Relaxed structures: Au2Bi

One point defect at a time was put into Au2Bi: Au vacancy; Bi vacancy. The perfect cell has 24 atoms. Its lattice was held, and the atoms relaxed.

Au2Bi (Fd-3m), relaxed in PBE (SIESTA):
{"group": "Fd-3m", "origin": 2, "cell": {"a": 8.108}, "sites": [["Au", "16c", 0, 0, 0], ["Bi", "8b", 0.125, 0.125, 0.625]]}

A neutral Au vacancy in Au2Bi (Fd-3m), 24-atom cell, relaxed in PBE (SIESTA):
{"group": "R-3m", "cell": {"a": 11.466, "c": 14.043}, "sites": [["Au", "9d", 0, 0.5, 0.5], ["Au", "18f", 0, 0.2504, 0], ["Au", "18h", 0.0821, 0.1642, 0.6598], ["Bi", "6c", 0, 0, 0.1289], ["Bi", "18h", 0.0033, 0.5016, 0.1257]]}

A neutral Bi vacancy in Au2Bi (Fd-3m), 24-atom cell, relaxed in r2SCAN (VASP):
{"group": "P-43m", "cell": {"a": 8.03}, "sites": [["Au", "4e", 0.3753, 0.3753, 0.3753], ["Au", "12i", 0.1235, 0.1235, 0.3711], ["Bi", "3c", 0, 0.5, 0.5], ["Bi", "4e", 0.24, 0.24, 0.76]]}

A neutral Bi vacancy in Au2Bi (Fd-3m), 24-atom cell, relaxed in PBEsol (VASP):
{"group": "P-43m", "cell": {"a": 7.942}, "sites": [["Au", "4e", 0.3754, 0.3754, 0.3754], ["Au", "12i", 0.1243, 0.1243, 0.3726], ["Bi", "3c", 0, 0.5, 0.5], ["Bi", "4e", 0.2391, 0.2391, 0.7609]]}

A neutral Bi vacancy in Au2Bi (Fd-3m), 24-atom cell, relaxed in PBE (SIESTA):
{"group": "P-43m", "cell": {"a": 8.108}, "sites": [["Au", "4e", 0.3753, 0.3753, 0.3753], ["Au", "12i", 0.1245, 0.1245, 0.3732], ["Bi", "3c", 0, 0.5, 0.5], ["Bi", "4e", 0.2432, 0.2432, 0.7568]]}
